Relaxed structures: MnS2

Sheets with different numbers of (0001) layers were taken from layered MnS2, stacked as in the bulk. Each sheet stands free in vacuum, and its atoms and in-plane lattice relaxed.

MnS2 (R-3m), spin-polarized, relaxed in rVV10 (VASP):
{"group": "R-3m", "cell": {"a": 3.358, "c": 18.254}, "sites": [["Mn", "3a", 0, 0, 0], ["S", "6c", 0, 0, 0.4064]]}

MnS2 (R-3m), spin-polarized, relaxed in LDA (our DFT code) (doubtful: it relaxed to a cell whose proportions differ from the given one's by over 8%):
{"group": "R-3m", "cell": {"a": 3.139, "c": 18.475}, "sites": [["Mn", "3a", 0, 0, 0], ["S", "6c", 0, 0, 0.4071]]}

A sheet of MnS2 (R-3m), 1 layer, spin-polarized, relaxed in rVV10 (VASP):
3
Lattice="3.3516 0 0 -1.6758 2.9025 0 0 0 15.66" pbc="T T F"
S 1.676 0.968 6.493
Mn 0 0 7.83
S 0 1.935 9.167

A sheet of MnS2 (R-3m), 1 layer, spin-polarized, relaxed in LDA (our DFT code):
3
Lattice="3.1357 0 0 -1.5678 2.7156 0 0 0 15.66" pbc="T T F"
S 1.568 0.905 6.465
Mn 0 0 7.83
S 0 1.81 9.195

A sheet of MnS2 (R-3m), 1 layer, spin-polarized, relaxed in r2SCAN+rVV10 (our DFT code):
3
Lattice="3.3491 0 0 -1.6745 2.9004 0 0 0 15.66" pbc="T T F"
S 1.675 0.967 6.519
Mn 0 0 7.83
S 0 1.934 9.141

A sheet of MnS2 (R-3m), 2 layers, spin-polarized, relaxed in rVV10 (VASP):
6
Lattice="3.3541 0 0 -1.6771 2.9048 0 0 0 21.7522" pbc="T T F"
S 1.677 0.968 6.482
Mn 0 0 7.82
S 0 1.937 9.154
S 0 1.937 12.599
Mn 1.677 0.968 13.933
S 0 0 15.27

A sheet of MnS2 (R-3m), 2 layers, spin-polarized, relaxed in LDA (our DFT code):
6
Lattice="3.1376 0 0 -1.5688 2.7172 0 0 0 21.7522" pbc="T T F"
S 1.569 0.906 6.44
Mn 0 0 7.809
S 0 1.811 9.167
S 0 1.811 12.585
Mn 1.569 0.906 13.943
S 0 0 15.312

A sheet of MnS2 (R-3m), 2 layers, spin-polarized, relaxed in r2SCAN+rVV10 (our DFT code):
6
Lattice="3.3487 0 0 -1.6744 2.9001 0 0 0 21.7522" pbc="T T F"
S 1.674 0.967 6.452
Mn 0 0 7.763
S 0 1.933 9.074
S 0 1.933 12.678
Mn 1.674 0.967 13.989
S 0 0 15.3

A sheet of MnS2 (R-3m), 4 layers, spin-polarized, relaxed in rVV10 (VASP):
12
Lattice="3.3558 0 0 -1.6779 2.9062 0 0 0 33.9366" pbc="T T F"
S 1.678 0.969 6.477
Mn 0 0 7.814
S 0 1.937 9.147
S 0 1.937 12.585
Mn 1.678 0.969 13.92
S 0 0 15.254
S 0 0 18.683
Mn 0 1.937 20.017
S 1.678 0.969 21.351
S 1.678 0.969 24.789
Mn 0 0 26.122
S 0 1.937 27.459

A sheet of MnS2 (R-3m), 4 layers, spin-polarized, relaxed in LDA (our DFT code):
12
Lattice="3.1387 0 0 -1.5693 2.7182 0 0 0 33.9366" pbc="T T F"
S 1.569 0.906 6.39
Mn 0 0 7.759
S 0 1.812 9.116
S 0 1.812 12.535
Mn 1.569 0.906 13.898
S 0 0 15.26
S 0 0 18.676
Mn 0 1.812 20.038
S 1.569 0.906 21.401
S 1.569 0.906 24.82
Mn 0 0 26.177
S 0 1.812 27.546

A sheet of MnS2 (R-3m), 4 layers, spin-polarized, relaxed in r2SCAN+rVV10 (our DFT code):
12
Lattice="3.349 0 0 -1.6745 2.9003 0 0 0 33.9366" pbc="T T F"
S 1.675 0.967 6.338
Mn 0 0 7.65
S 0 1.934 8.96
S 0 1.934 12.554
Mn 1.675 0.967 13.865
S 0 0 15.176
S 0 0 18.761
Mn 0 1.934 20.072
S 1.675 0.967 21.383
S 1.675 0.967 24.976
Mn 0 0 26.287
S 0 1.934 27.598
